Relaxed structures from a DFT study of interstitial Zn in Si3N4 (P63/m)

They can include metastable forms and reference structures, such as a clean host or a free molecule. Learned potentials proposed many of the starting structures, and made any amorphous part.

A periodic cell (N96Si72Zn, charge +2), relaxed in r2SCAN:
169
Lattice="0 13.1731 0 11.4083 6.5866 0 -3.8028 6.5866 -11.6244" pbc="T T T"
N -2.427 8.55 -10.898
N 1.02 10.991 -10.891
N 3.802 10.979 -10.893
Si -2.209 11.655 -10.895
Si 5.393 11.656 -10.902
Si 2.418 12.017 -10.895
N -2.398 13.379 -10.891
N 5.217 13.381 -10.897
N 1.379 15.146 -10.891
Si -0.208 15.844 -10.895
Si 7.399 15.847 -10.902
N -2.789 17.586 -10.898
N -0.001 17.561 -10.893
N 4.821 17.589 -10.904
N 7.608 17.563 -10.893
Si 1.587 18.236 -10.917
Si -1.383 18.6 -10.902
Si 6.229 18.6 -10.917
N 1.416 19.962 -10.904
N 5.173 21.725 -10.904
Si 3.593 22.439 -10.917
Si -1.593 8.099 -9.451
N 2.786 8.765 -9.453
Si 5.19 14.329 -9.451
Si 4.006 17.081 -9.47
N 2.425 17.787 -9.454
N 6.198 19.55 -9.453
Si 1.384 20.921 -9.47
Si 6.02 21.273 -9.47
Si 7.812 23.675 -9.451
N -1.393 6.377 -9.443
N 0.002 8.773 -9.432
Si 0.212 10.493 -9.443
N -1.37 11.202 -9.44
N 6.22 11.19 -9.444
N 2.39 12.97 -9.44
Si -2.425 14.328 -9.443
Si 2.214 14.694 -9.443
N -1.019 15.343 -9.44
N 3.809 15.372 -9.433
N 6.582 15.363 -9.444
N 7.599 21.957 -9.433
Si -1.39 5.432 -7.995
N -2.432 8.549 -7.996
Si 3.583 9.293 -8.022
N 1.03 10.976 -7.985
N 3.801 10.982 -7.979
Si -2.202 11.658 -7.994
Si 5.401 11.659 -7.995
Si 2.412 12.022 -7.994
N -2.417 13.378 -7.985
N 5.221 13.377 -7.996
N 1.387 15.163 -7.985
Si -0.21 15.836 -7.994
Si 7.398 15.838 -7.995
N -0.004 17.558 -7.979
N 7.611 17.562 -7.979
N 4.785 17.652 -7.99
Si 1.568 18.212 -8.022
Si 6.257 18.596 -8.022
N 1.492 19.96 -7.989
N 5.136 21.663 -7.99
N 8.62 24.177 -7.996
Zn 3.794 19.758 -6.994
N -1.387 6.386 -6.545
Si 1.308 7.741 -6.523
Si -1.612 8.106 -6.539
N 2.858 8.605 -6.543
N -0.019 8.797 -6.546
Si 0.198 10.517 -6.537
Si 7.826 10.514 -6.54
N -1.378 11.218 -6.537
N 6.225 11.18 -6.545
N 2.381 12.955 -6.537
Si 5.194 14.31 -6.539
Si 2.201 14.671 -6.537
N -1.003 15.342 -6.536
N 3.798 15.343 -6.545
N 6.571 15.364 -6.545
Si 4.051 17.02 -6.524
N 2.526 17.928 -6.543
N 6.026 19.567 -6.544
Si 9.01 20.915 -6.537
Si 6.051 21.341 -6.524
N 7.629 21.962 -6.546
N 0.015 4.39 -5.105
Si 1.587 5.078 -5.055
Si -1.374 5.434 -5.089
N 1.4 6.799 -5.078
N 5.19 8.561 -5.078
Si 3.606 9.258 -5.055
N 1.024 10.975 -5.09
N 3.795 10.964 -5.105
N 8.631 11.004 -5.09
Si 5.394 11.644 -5.089
Si 2.414 12.011 -5.081
N 5.215 13.368 -5.09
N 8.971 15.145 -5.09
N 1.391 15.158 -5.089
Si -0.201 15.844 -5.081
Si 7.389 15.851 -5.089
N 4.821 17.57 -5.078
N 7.599 17.576 -5.105
Si 9.195 18.248 -5.081
Si 6.216 18.594 -5.056
N 8.994 19.97 -5.089
N -1.012 2.174 -3.636
N 2.437 4.623 -3.627
N 6.185 6.383 -3.628
Si 1.372 7.747 -3.611
Si 6.024 8.11 -3.611
N 2.787 8.75 -3.627
N -0.005 8.782 -3.638
N 7.61 8.785 -3.638
Si 0.204 10.498 -3.63
Si 7.817 10.503 -3.635
N 6.227 11.196 -3.64
N 2.389 12.961 -3.636
N 10.006 12.966 -3.64
Si 5.189 14.323 -3.635
Si 2.214 14.686 -3.63
Si 9.811 14.69 -3.635
N 3.805 15.362 -3.638
N 6.584 15.354 -3.64
Si 4.013 17.072 -3.611
N 10.031 17.794 -3.636
Si 8.991 20.919 -3.63
Si -0.204 2.672 -2.179
N 0.002 4.39 -2.186
Si 1.592 5.067 -2.167
Si 6.224 5.43 -2.168
N 1.408 6.791 -2.172
N 5.178 8.558 -2.172
Si 3.594 9.26 -2.168
N 1.015 10.993 -2.182
N 3.801 10.975 -2.186
N 8.624 11.001 -2.186
Si 5.394 11.651 -2.186
Si 2.417 12.013 -2.179
Si 10.029 12.017 -2.186
N 5.216 13.375 -2.186
N 1.38 15.141 -2.182
N 8.977 15.14 -2.186
Si 7.395 15.849 -2.186
N 4.823 17.581 -2.172
N 7.605 17.565 -2.186
Si 9.196 18.245 -2.18
N 9.014 19.969 -2.181
Si 4.013 3.908 -0.72
N 2.431 4.617 -0.72
N 6.193 6.381 -0.72
Si 1.379 7.742 -0.72
Si 8.991 7.744 -0.728
Si 6.017 8.106 -0.72
N -0.001 8.782 -0.724
N 2.785 8.758 -0.72
N 7.608 8.782 -0.724
N 10.394 8.764 -0.728
Si 0.206 10.499 -0.728
Si 7.816 10.497 -0.737
N 6.231 11.2 -0.735
N 2.394 12.962 -0.728
N 10.001 12.968 -0.735
Si 5.184 14.327 -0.737
Si 2.212 14.686 -0.728
Si 9.817 14.692 -0.737
N 6.585 15.349 -0.735
N 3.803 15.365 -0.724
N 10.03 17.79 -0.728

A periodic cell (N96Si72Zn), relaxed in r2SCAN:
169
Lattice="0 13.1731 0 11.4083 6.5866 0 -3.8028 6.5866 -11.6244" pbc="T T T"
N -2.427 8.546 -10.9
N 1.014 11.009 -10.905
N 3.807 11.003 -10.907
Si -2.197 11.654 -10.902
Si 5.402 11.663 -10.901
Si 2.415 12.029 -10.902
N -2.38 13.378 -10.905
N 5.221 13.384 -10.9
N 1.368 15.134 -10.905
Si -0.216 15.836 -10.902
Si 7.4 15.836 -10.901
N 4.855 17.548 -10.895
N 7.627 17.548 -10.907
N -2.793 17.589 -10.901
N -0.023 17.554 -10.907
Si 1.563 18.214 -10.898
Si -1.393 18.606 -10.901
Si 6.262 18.592 -10.898
N 1.362 19.954 -10.895
N 5.193 21.777 -10.895
Si 3.585 22.473 -10.898
Zn 3.802 19.76 -9.457
N -1.42 6.377 -9.444
Si -1.598 8.101 -9.444
N -0.015 8.788 -9.445
N 2.706 8.896 -9.445
Si 0.217 10.502 -9.446
N -1.367 11.209 -9.446
N 6.233 11.214 -9.444
N 2.385 12.971 -9.446
Si -2.421 14.321 -9.446
Si 5.192 14.325 -9.444
Si 2.206 14.696 -9.446
N -1.017 15.339 -9.446
N 6.597 15.341 -9.444
N 3.806 15.352 -9.445
Si 4.014 17.061 -9.446
N 2.353 17.656 -9.445
N 6.352 19.555 -9.445
Si 1.361 20.927 -9.446
Si 6.035 21.291 -9.446
N 7.619 21.965 -9.446
Si 7.815 23.68 -9.445
Si -1.393 5.433 -7.988
N -2.427 8.546 -7.988
Si 3.585 9.299 -7.992
N 1.014 11.009 -7.988
N 3.807 11.003 -7.983
Si -2.198 11.654 -7.99
Si 5.403 11.663 -7.988
Si 2.415 12.029 -7.99
N -2.381 13.378 -7.987
N 5.221 13.384 -7.988
N 1.368 15.133 -7.988
Si -0.216 15.837 -7.99
Si 7.4 15.836 -7.988
N 7.626 17.549 -7.983
N -0.023 17.555 -7.983
N 4.853 17.55 -7.997
Si 1.563 18.214 -7.992
Si 6.261 18.592 -7.992
N 1.365 19.955 -7.996
N 5.191 21.774 -7.997
N 8.615 24.175 -7.989
N -1.415 6.381 -6.534
Si 1.378 7.739 -6.543
Si -1.59 8.105 -6.536
N 0.002 8.784 -6.54
N 2.786 8.759 -6.548
Si 0.212 10.502 -6.537
Si 7.815 10.498 -6.536
N -1.372 11.203 -6.533
N 6.234 11.208 -6.534
N 2.393 12.97 -6.533
Si 5.185 14.33 -6.536
Si 2.208 14.691 -6.537
N -1.019 15.347 -6.533
N 6.59 15.344 -6.534
N 3.8 15.368 -6.54
Si 4.018 17.082 -6.543
N 2.43 17.792 -6.549
N 6.193 19.554 -6.549
Si 8.99 20.912 -6.537
Si 6.014 21.284 -6.544
N 7.607 21.953 -6.54
N 0.003 4.393 -5.086
Si 1.595 5.069 -5.09
Si -1.382 5.43 -5.083
N 1.414 6.793 -5.09
N 5.177 8.553 -5.09
Si 3.593 9.258 -5.09
N 1.02 10.996 -5.084
N 3.804 10.974 -5.086
N 8.625 10.995 -5.083
Si 5.394 11.655 -5.083
Si 2.422 12.016 -5.085
N 5.21 13.379 -5.083
N 1.376 15.145 -5.083
N 8.982 15.145 -5.083
Si -0.208 15.849 -5.085
Si 7.397 15.848 -5.083
N 4.819 17.586 -5.09
N 7.603 17.565 -5.086
Si 9.196 18.241 -5.085
Si 6.222 18.606 -5.09
N 9.014 19.965 -5.083
N -1.018 2.176 -3.633
N 2.429 4.618 -3.636
N 6.195 6.38 -3.636
Si 1.382 7.743 -3.636
Si 6.015 8.105 -3.636
N 0 8.781 -3.634
N 2.786 8.761 -3.636
N 7.606 8.783 -3.634
Si 0.21 10.498 -3.633
Si 7.815 10.499 -3.631
N 6.232 11.205 -3.63
N 2.394 12.967 -3.633
N 9.997 12.967 -3.63
Si 5.186 14.329 -3.631
Si 2.212 14.692 -3.632
Si 9.817 14.691 -3.631
N 6.589 15.347 -3.63
N 3.804 15.368 -3.633
Si 4.013 17.085 -3.636
N 10.033 17.789 -3.633
Si 8.988 20.916 -3.632
Si -0.208 2.675 -2.18
N -0.002 4.393 -2.179
Si 1.591 5.067 -2.183
Si 6.225 5.43 -2.183
N 1.408 6.791 -2.185
N 5.178 8.559 -2.186
Si 3.594 9.262 -2.183
N 1.02 10.994 -2.181
N 3.806 10.979 -2.179
N 8.621 11 -2.177
Si 5.398 11.655 -2.176
Si 2.421 12.017 -2.181
Si 10.024 12.02 -2.176
N 5.217 13.38 -2.177
N 1.377 15.146 -2.181
N 8.98 15.139 -2.177
Si 7.396 15.844 -2.176
N 4.824 17.582 -2.185
N 7.606 17.561 -2.179
Si 9.197 18.241 -2.181
N 9.012 19.966 -2.181
Si 4.015 3.916 -0.732
N 2.431 4.616 -0.735
N 6.195 6.384 -0.735
Si 1.385 7.739 -0.732
Si 8.988 7.744 -0.728
Si 6.011 8.105 -0.732
N 0.002 8.779 -0.728
N 2.783 8.759 -0.734
N 7.603 8.782 -0.728
N 10.394 8.757 -0.73
Si 0.209 10.498 -0.729
Si 7.821 10.495 -0.723
N 6.233 11.206 -0.717
N 2.388 12.967 -0.73
N 9.996 12.968 -0.717
Si 5.18 14.326 -0.723
Si 2.213 14.691 -0.728
Si 9.817 14.698 -0.723
N 6.589 15.346 -0.717
N 3.805 15.371 -0.728
N 10.036 17.794 -0.73

A periodic cell (N96Si72Zn, charge +1, atomic moments summing to 0.7 μB), relaxed in r2SCAN:
169
Lattice="0 13.1731 0 11.4083 6.5866 0 -3.8028 6.5866 -11.6244" pbc="T T T"
N -2.425 8.561 -10.897
N 1.015 11.001 -10.9
N 3.802 10.981 -10.901
Si -2.212 11.655 -10.892
Si 5.395 11.656 -10.896
Si 2.421 12.018 -10.893
N -2.389 13.381 -10.899
N 5.208 13.38 -10.897
N 1.374 15.14 -10.899
Si -0.209 15.848 -10.893
Si 7.397 15.847 -10.896
N -2.783 17.58 -10.897
N -0.002 17.563 -10.901
N 4.821 17.585 -10.9
N 7.608 17.565 -10.901
Si 1.59 18.241 -10.896
Si -1.384 18.605 -10.896
Si 6.224 18.603 -10.896
N 1.409 19.966 -10.9
N 5.178 21.73 -10.9
Si 3.594 22.436 -10.896
N -1.409 6.381 -9.445
Si -1.591 8.106 -9.443
N 0.001 8.783 -9.446
N 2.785 8.765 -9.445
Si 0.208 10.499 -9.442
N -1.375 11.207 -9.444
N 6.23 11.204 -9.445
N 2.39 12.966 -9.444
Si -2.421 14.331 -9.442
Si 5.185 14.33 -9.443
Si 2.212 14.691 -9.442
N -1.016 15.348 -9.444
N 3.802 15.37 -9.446
N 6.587 15.35 -9.445
Si 4.011 17.087 -9.447
N 2.426 17.789 -9.445
N 6.198 19.553 -9.445
Si 1.383 20.916 -9.447
Si 6.014 21.278 -9.447
N 7.605 21.955 -9.446
Si 7.815 23.672 -9.443
Si -1.382 5.431 -7.993
N -2.427 8.557 -7.991
Si 3.595 9.263 -7.994
N 1.018 10.996 -7.992
N 3.802 10.979 -7.99
Si -2.211 11.656 -7.99
Si 5.394 11.655 -7.993
Si 2.419 12.018 -7.99
N -2.395 13.381 -7.991
N 5.212 13.38 -7.991
N 1.377 15.145 -7.991
Si -0.209 15.847 -7.989
Si 7.396 15.848 -7.993
N 0 17.564 -7.99
N 4.818 17.586 -7.992
N 7.606 17.566 -7.99
Si 1.59 18.242 -7.994
Si 6.223 18.603 -7.995
N 1.412 19.968 -7.992
N 5.177 21.727 -7.992
N 8.623 24.17 -7.991
N -1.405 6.381 -6.54
Si 1.382 7.743 -6.544
Si -1.592 8.105 -6.54
N 0.001 8.78 -6.535
N 2.787 8.76 -6.537
Si 0.209 10.498 -6.54
Si 7.814 10.5 -6.541
N -1.375 11.204 -6.537
N 6.228 11.2 -6.54
N 2.393 12.968 -6.537
Si 5.186 14.329 -6.54
Si 2.212 14.693 -6.54
N -1.019 15.349 -6.536
N 3.804 15.371 -6.535
N 6.585 15.354 -6.539
Si 4.012 17.086 -6.544
N 2.429 17.794 -6.537
N 6.192 19.553 -6.537
Si 8.986 20.917 -6.54
Si 6.014 21.279 -6.544
N 7.603 21.956 -6.535
N -0.002 4.39 -5.079
Si 1.582 5.061 -5.095
Si -1.383 5.434 -5.089
N 1.413 6.792 -5.079
N 5.175 8.554 -5.079
Si 3.591 9.274 -5.095
N 1.02 10.993 -5.087
N 3.802 10.981 -5.08
N 8.623 11.005 -5.088
Si 5.397 11.654 -5.089
Si 2.417 12.02 -5.087
N 5.218 13.376 -5.088
N 1.378 15.148 -5.086
N 8.975 15.14 -5.088
Si -0.209 15.844 -5.086
Si 7.394 15.846 -5.089
N 4.82 17.588 -5.079
N 7.608 17.564 -5.079
Si 9.2 18.244 -5.086
Si 6.235 18.6 -5.095
N 9.009 19.967 -5.086
N -1.011 2.167 -3.633
N 2.43 4.603 -3.625
N 6.207 6.39 -3.625
Si 1.33 7.758 -3.643
Si 6.053 8.143 -3.643
N -0.022 8.796 -3.632
N 2.77 8.77 -3.625
N 7.628 8.794 -3.632
Si 0.208 10.512 -3.634
Si 7.822 10.514 -3.635
N 6.228 11.198 -3.633
N 2.381 12.966 -3.633
N 10.005 12.969 -3.633
Si 5.195 14.316 -3.635
Si 2.2 14.684 -3.633
Si 9.8 14.691 -3.635
N 3.802 15.343 -3.632
N 6.583 15.354 -3.633
Si 4.025 17.032 -3.644
N 10.038 17.801 -3.633
Si 8.999 20.911 -3.634
Zn 3.804 6.579 -2.985
Si -0.216 2.661 -2.177
N -0.022 4.381 -2.18
Si 1.553 5.033 -2.167
Si 6.273 5.416 -2.167
N 1.402 6.784 -2.188
N 5.175 8.568 -2.188
Si 3.582 9.311 -2.167
N 1.022 10.993 -2.179
N 3.804 11.002 -2.179
N 8.617 11.007 -2.179
Si 5.404 11.662 -2.178
Si 2.412 12.03 -2.177
Si 10.014 12.023 -2.178
N 5.224 13.381 -2.178
N 1.377 15.15 -2.179
N 8.976 15.133 -2.179
Si 7.397 15.835 -2.178
N 4.832 17.583 -2.188
N 7.626 17.551 -2.18
Si 9.213 18.243 -2.177
N 9.009 19.965 -2.179
Si 4.013 3.903 -0.718
N 2.43 4.621 -0.732
N 6.192 6.381 -0.732
Si 1.373 7.746 -0.718
Si 8.987 7.74 -0.723
Si 6.021 8.112 -0.718
N -0.001 8.782 -0.733
N 2.787 8.759 -0.732
N 7.606 8.784 -0.733
N 10.39 8.756 -0.724
Si 0.211 10.5 -0.723
Si 7.814 10.503 -0.726
N 6.227 11.199 -0.726
N 2.388 12.971 -0.724
N 10.004 12.967 -0.726
Si 5.188 14.328 -0.725
Si 2.209 14.693 -0.723
Si 9.814 14.69 -0.725
N 3.804 15.368 -0.733
N 6.585 15.355 -0.725
N 10.039 17.793 -0.724

A periodic cell (N48Si36Zn, charge +1, atomic moments summing to 0.7 μB), relaxed in r2SCAN:
85
Lattice="3.8028 -6.5866 5.8122 -7.6055 0 5.8122 -3.8028 -6.5866 -5.8122" pbc="T T T"
N -2.769 -8.76 -2.17
N -6.193 -6.377 -2.173
N -2.417 -4.601 -2.17
N -1.014 -10.99 -0.727
Si -3.582 -9.248 -0.716
N -5.164 -8.548 -0.719
N -9.003 -6.781 -0.726
N -1.405 -6.782 -0.716
Si -6.21 -5.43 -0.716
Si -1.589 -5.061 -0.714
N -4.813 -4.409 -0.717
N -1.365 -1.97 -0.728
Si -0.201 -10.492 0.736
N -7.6 -8.775 0.733
N -2.769 -8.757 0.735
N 0.009 -8.777 0.733
Si -6.004 -8.1 0.732
Si -8.98 -7.735 0.736
Si -1.373 -7.733 0.734
N -6.19 -6.377 0.736
N -2.417 -4.603 0.738
Si -4.004 -3.905 0.732
N -3.793 -2.187 0.733
Si -2.203 -1.513 0.735
Si -2.404 -12.018 2.186
Si -5.358 -11.622 2.174
N -3.777 -10.967 2.187
N -1.005 -11.003 2.183
Si -3.582 -9.245 2.185
N -5.173 -8.556 2.186
N -9.019 -6.783 2.182
N -1.394 -6.785 2.188
Si -6.207 -5.429 2.186
Si 1.355 -5.413 2.173
Si -9.197 -5.064 2.188
Si -1.59 -5.062 2.188
N -7.6 -4.4 2.187
N -4.814 -4.396 2.184
N -0.003 -4.373 2.187
Si -7.379 -2.703 2.173
Si 0.221 -2.658 2.19
N -1.358 -1.954 2.181
N -6.222 -11.176 3.638
Si -0.211 -10.507 3.641
Si -7.823 -10.432 3.643
N -0.02 -8.788 3.638
N -7.595 -8.745 3.639
N -2.782 -8.747 3.639
Si -5.994 -8.089 3.639
Si 1.556 -8.145 3.643
Si -8.988 -7.718 3.64
Si -1.389 -7.73 3.641
N -6.174 -6.371 3.639
N 1.4 -6.386 3.636
N -2.422 -4.618 3.64
Si -4.002 -3.92 3.639
N -6.561 -2.178 3.636
N -3.77 -2.206 3.638
Si -2.184 -1.513 3.639
Si -5.116 -1.164 3.644
Si -5.366 -11.632 5.103
N -3.785 -10.965 5.094
Si -3.581 -9.247 5.09
N -5.169 -8.552 5.095
N -1.4 -6.782 5.096
Si -6.212 -5.43 5.09
Si 1.369 -5.417 5.101
Si -1.589 -5.06 5.091
N -7.597 -4.395 5.094
N -4.815 -4.404 5.095
N 0.001 -4.38 5.094
Si -7.383 -2.692 5.102
N -6.22 -11.194 6.541
Si -6.008 -8.102 6.541
Si -1.369 -7.736 6.542
N -6.184 -6.376 6.549
N 1.417 -6.375 6.54
Si -4.006 -3.902 6.542
N -6.578 -2.171 6.542
N -2.775 -8.752 6.55
N -2.422 -4.611 6.55
N -5.167 -8.558 8.007
N -1.398 -6.779 8.008
N -4.82 -4.404 8.007
Zn -3.795 -6.582 9.259

A periodic cell (N48Si36Zn, charge +2), relaxed in HSE06:
85
Lattice="3.8028 -6.5866 5.8122 -7.6055 0 5.8122 -3.8028 -6.5866 -5.8122" pbc="T T T"
N -2.787 -8.793 -2.169
N -6.229 -6.387 -2.17
N -2.426 -4.607 -2.17
N -1.023 -11.022 -0.71
Si -3.608 -9.268 -0.716
N -5.198 -8.576 -0.719
N -9.045 -6.799 -0.708
N -1.409 -6.804 -0.719
Si -6.231 -5.439 -0.717
Si -1.605 -5.081 -0.717
N -4.837 -4.407 -0.719
N -1.376 -1.966 -0.709
Si -0.219 -10.514 0.745
N -7.622 -8.794 0.746
N -2.791 -8.767 0.731
N -0.006 -8.795 0.745
Si -6.021 -8.116 0.732
Si -9.006 -7.752 0.745
Si -1.394 -7.747 0.732
N -6.205 -6.396 0.731
N -2.445 -4.624 0.73
Si -4.026 -3.922 0.732
N -3.816 -2.196 0.746
Si -2.22 -1.524 0.745
Si -2.406 -12.026 2.196
Si -5.368 -11.586 2.197
N -3.786 -10.981 2.19
N -1.014 -11.011 2.195
Si -3.588 -9.257 2.183
N -5.193 -8.595 2.182
N -9.04 -6.814 2.194
N -1.395 -6.789 2.181
Si -6.231 -5.461 2.183
Si 1.283 -5.447 2.197
Si -9.222 -5.1 2.196
Si -1.624 -5.069 2.183
N -7.626 -4.429 2.189
N -4.856 -4.401 2.18
N -0.03 -4.38 2.19
Si -7.36 -2.757 2.197
Si 0.184 -2.662 2.197
N -1.391 -1.963 2.195
Si -0.215 -10.508 3.647
N -7.625 -8.806 3.626
N -2.788 -8.761 3.637
N 0.005 -8.789 3.626
Si -6.028 -8.127 3.627
Si -9.003 -7.757 3.646
Si -1.383 -7.747 3.626
N -6.201 -6.403 3.637
N -2.453 -4.623 3.638
Si -4.033 -3.913 3.626
N -3.824 -2.19 3.627
Si -2.226 -1.522 3.646
N -6.233 -11.208 3.651
Si -7.817 -10.508 3.67
Si 1.576 -8.107 3.67
N 1.392 -6.384 3.653
N -6.601 -2.195 3.651
Si -5.203 -1.172 3.672
Si -5.393 -11.657 5.114
N -3.808 -10.982 5.101
Si -3.603 -9.273 5.076
N -5.19 -8.572 5.086
N -1.417 -6.8 5.085
Si -6.237 -5.439 5.075
Si 1.359 -5.432 5.116
Si -1.602 -5.074 5.077
N -7.617 -4.409 5.101
N -4.836 -4.415 5.086
N -0.019 -4.397 5.101
Si -7.409 -2.699 5.114
N -2.817 -8.735 6.548
Si -6.041 -8.127 6.518
Si -1.377 -7.757 6.518
N -6.162 -6.39 6.547
N -2.462 -4.662 6.548
Si -4.027 -3.901 6.518
N -6.228 -11.188 6.559
N 1.371 -6.39 6.559
N -6.586 -2.211 6.559
Zn -3.817 -6.595 7.793
N -5.069 -8.396 7.998
N -1.63 -6.783 8
N -4.747 -4.609 7.998

A periodic cell (N48Si36Zn, charge +1, net moment 1 μB), relaxed in HSE06:
85
Lattice="3.8028 -6.5866 5.8122 -7.6055 0 5.8122 -3.8028 -6.5866 -5.8122" pbc="T T T"
N -2.791 -8.776 -2.168
N -6.214 -6.392 -2.169
N -2.438 -4.618 -2.169
N -1.03 -11.013 -0.722
Si -3.603 -9.27 -0.717
N -5.189 -8.572 -0.718
N -9.033 -6.798 -0.721
N -1.417 -6.798 -0.718
Si -6.237 -5.442 -0.718
Si -1.604 -5.075 -0.717
N -4.839 -4.417 -0.718
N -1.381 -1.976 -0.722
Si -0.227 -10.517 0.736
N -7.617 -8.773 0.734
N -2.798 -8.764 0.734
N -0.028 -8.8 0.734
Si -6.017 -8.112 0.733
Si -9.004 -7.742 0.737
Si -1.4 -7.745 0.733
N -6.2 -6.392 0.733
N -2.445 -4.631 0.734
Si -4.026 -3.93 0.733
N -3.799 -2.214 0.734
Si -2.212 -1.528 0.737
Si -2.419 -12.033 2.191
Si -5.361 -11.616 2.193
N -3.785 -10.971 2.191
N -1.022 -11.015 2.189
Si -3.594 -9.254 2.189
N -5.189 -8.573 2.188
N -9.039 -6.804 2.19
N -1.415 -6.798 2.188
Si -6.226 -5.458 2.189
Si 1.306 -5.425 2.193
Si -9.221 -5.085 2.191
Si -1.623 -5.076 2.189
N -7.619 -4.434 2.191
N -4.84 -4.416 2.188
N -0.04 -4.382 2.191
Si -7.389 -2.746 2.193
Si 0.197 -2.669 2.191
N -1.383 -1.968 2.19
N -6.244 -11.207 3.634
Si -0.225 -10.512 3.643
N -7.615 -8.782 3.641
N -2.799 -8.759 3.648
N -0.021 -8.794 3.641
Si -6.02 -8.115 3.639
Si -9.001 -7.746 3.644
Si -1.396 -7.746 3.64
N -6.196 -6.393 3.647
N 1.395 -6.394 3.633
N -2.449 -4.634 3.647
Si -4.028 -3.926 3.639
N -6.594 -2.186 3.634
N -3.808 -2.211 3.64
Si -2.217 -1.528 3.644
Si -7.833 -10.484 3.652
Si 1.562 -8.131 3.652
Si -5.173 -1.171 3.652
Si -5.406 -11.659 5.098
N -3.815 -10.985 5.097
Si -3.603 -9.273 5.093
N -5.19 -8.568 5.099
N -1.42 -6.801 5.1
Si -6.239 -5.441 5.092
Si 1.366 -5.442 5.098
Si -1.602 -5.074 5.093
N -7.615 -4.4 5.097
N -4.834 -4.419 5.099
N -0.013 -4.402 5.097
Si -7.404 -2.686 5.098
N -6.242 -11.208 6.547
Si -6.054 -8.143 6.536
Si -1.355 -7.762 6.537
N 1.394 -6.392 6.547
Si -4.034 -3.883 6.536
N -6.595 -2.187 6.547
N -2.789 -8.768 6.558
N -6.209 -6.398 6.558
N -2.446 -4.62 6.558
Zn -3.815 -6.596 7.799
N -5.186 -8.585 7.999
N -1.405 -6.789 7.999
N -4.851 -4.413 7.998

A periodic cell (N48Si36Zn), relaxed in HSE06:
85
Lattice="3.8028 -6.5866 5.8122 -7.6055 0 5.8122 -3.8028 -6.5866 -5.8122" pbc="T T T"
N -2.79 -8.756 -2.182
N -6.185 -6.382 -2.183
N -2.432 -4.628 -2.183
N -1.03 -11.003 -0.748
Si -3.594 -9.258 -0.729
N -5.175 -8.555 -0.731
N -9.012 -6.783 -0.748
N -1.415 -6.794 -0.731
Si -6.219 -5.435 -0.73
Si -1.596 -5.073 -0.728
N -4.82 -4.417 -0.731
N -1.366 -1.98 -0.749
Si -0.217 -10.508 0.712
N -7.605 -8.771 0.713
N -2.785 -8.76 0.722
N -0.012 -8.79 0.713
Si -6.01 -8.105 0.72
Si -8.991 -7.734 0.713
Si -1.386 -7.741 0.72
N -6.191 -6.384 0.721
N -2.432 -4.622 0.722
Si -4.012 -3.919 0.719
N -3.791 -2.205 0.712
Si -2.2 -1.523 0.712
Si -2.417 -12.028 2.171
Si -5.363 -11.628 2.177
N -3.778 -10.966 2.172
N -1.013 -11.011 2.168
Si -3.586 -9.251 2.178
N -5.172 -8.549 2.173
N -9.027 -6.793 2.169
N -1.42 -6.795 2.173
Si -6.217 -5.445 2.177
Si 1.341 -5.419 2.177
Si -9.206 -5.069 2.17
Si -1.606 -5.07 2.178
N -7.606 -4.421 2.171
N -4.816 -4.422 2.172
N -0.024 -4.378 2.172
Si -7.387 -2.717 2.177
Si 0.216 -2.668 2.171
N -1.368 -1.962 2.168
N -6.174 -11.083 3.628
Si -7.822 -10.462 3.626
Si -0.215 -10.513 3.625
N -7.606 -8.758 3.631
N -2.788 -8.753 3.635
N -0.023 -8.798 3.63
Si -6.005 -8.11 3.632
Si 1.561 -8.134 3.625
Si -8.995 -7.733 3.625
Si -1.384 -7.736 3.632
N -6.184 -6.385 3.634
N 1.276 -6.394 3.627
N -2.436 -4.627 3.635
Si -4.02 -3.92 3.632
N -6.51 -2.289 3.627
N -3.78 -2.21 3.63
Si -2.198 -1.52 3.625
Si -5.148 -1.171 3.626
Si -5.38 -11.633 5.078
N -3.788 -10.972 5.091
Si -3.585 -9.253 5.09
N -5.171 -8.55 5.091
N -1.42 -6.793 5.092
Si -6.22 -5.445 5.09
Si 1.354 -5.433 5.077
Si -1.604 -5.068 5.09
N -7.606 -4.41 5.091
N -4.818 -4.424 5.091
N -0.014 -4.384 5.091
Si -7.382 -2.701 5.077
N -6.237 -11.212 6.524
Si -6.025 -8.129 6.538
Si -1.358 -7.742 6.539
N 1.419 -6.385 6.523
Si -4.026 -3.895 6.538
N -6.59 -2.169 6.523
N -2.776 -8.758 6.552
N -6.196 -6.393 6.552
N -2.438 -4.614 6.552
N -5.226 -8.669 7.988
N -1.287 -6.781 7.988
N -4.891 -4.316 7.989
Zn -3.804 -6.588 8.79
